Relaxed structures: PbZnTe2

In PbZnTe2, every Te atom was replaced by S or Se. Each began in the structure of PbZnTe2, and the atoms and the lattice relaxed within its symmetry.

PbZnTe2 (P-6m2), unstable to distortion according to a learned potential, relaxed in rev-vdW-DF2 (Quantum ESPRESSO):
{"group": "P-6m2", "cell": {"a": 4.347, "c": 18.378}, "sites": [["Pb", "2i", "2/3", "1/3", 0.1037], ["Te", "2g", 0, 0, 0.1948], ["Te", "2i", "2/3", "1/3", 0.374], ["Zn", "2g", 0, 0, 0.4053]]}

PbZnS2 (P-6m2), unstable to distortion according to a learned potential, relaxed in rev-vdW-DF2 (Quantum ESPRESSO):
{"group": "P-6m2", "cell": {"a": 3.882, "c": 16.906}, "sites": [["Pb", "2i", "2/3", "1/3", 0.1192], ["S", "2g", 0, 0, 0.207], ["S", "2i", "2/3", "1/3", 0.388], ["Zn", "2g", 0, 0, 0.3693]]}

PbZnSe2 (P-6m2), unstable to distortion according to a learned potential, relaxed in rev-vdW-DF2 (Quantum ESPRESSO):
{"group": "P-6m2", "cell": {"a": 4.048, "c": 17.428}, "sites": [["Pb", "2i", "2/3", "1/3", 0.1127], ["Se", "2g", 0, 0, 0.203], ["Se", "2i", "2/3", "1/3", 0.3912], ["Zn", "2g", 0, 0, 0.3613]]}
